Relaxed structures: Hg2Mg2S3Te

In Hg2Mg2S3Te, every Mg atom was replaced by Be or Cu. Each began in the structure of Hg2Mg2S3Te, and the atoms and the lattice relaxed within its symmetry.

Hg2Be2S3Te (Cm), relaxed in PBEsol (VASP):
{"group": "Cm", "cell": {"a": 13.129, "b": 3.908, "c": 6.753, "beta": 99.94}, "sites": [["Be", "2a", 0.0044, 0.5, 0.4752], ["Be", "2a", 0.0074, 0, 0.0334], ["Hg", "2a", 0.2404, 0, 0.7472], ["Hg", "2a", 0.2636, 0.5, 0.2499], ["S", "2a", 0.1612, 0.5, 0.5394], ["S", "2a", 0.1664, 0, 0.0672], ["S", "2a", 0.4559, 0.5, 0.3187], ["Te", "2a", 0.4507, 0, 0.819]]}

Hg2Cu2S3Te (Cm), relaxed in PBEsol (VASP):
{"group": "Cm", "cell": {"a": 13.503, "b": 3.923, "c": 6.894, "beta": 99.36}, "sites": [["Cu", "2a", 0.0091, 0, 0.0379], ["Cu", "2a", 0.4982, 0, 0.4668], ["Hg", "2a", 0.2429, 0, 0.7452], ["Hg", "2a", 0.2619, 0.5, 0.2571], ["S", "2a", 0.1656, 0.5, 0.5457], ["S", "2a", 0.1747, 0, 0.0651], ["S", "2a", 0.4485, 0.5, 0.3196], ["Te", "2a", 0.4492, 0, 0.8125]]}
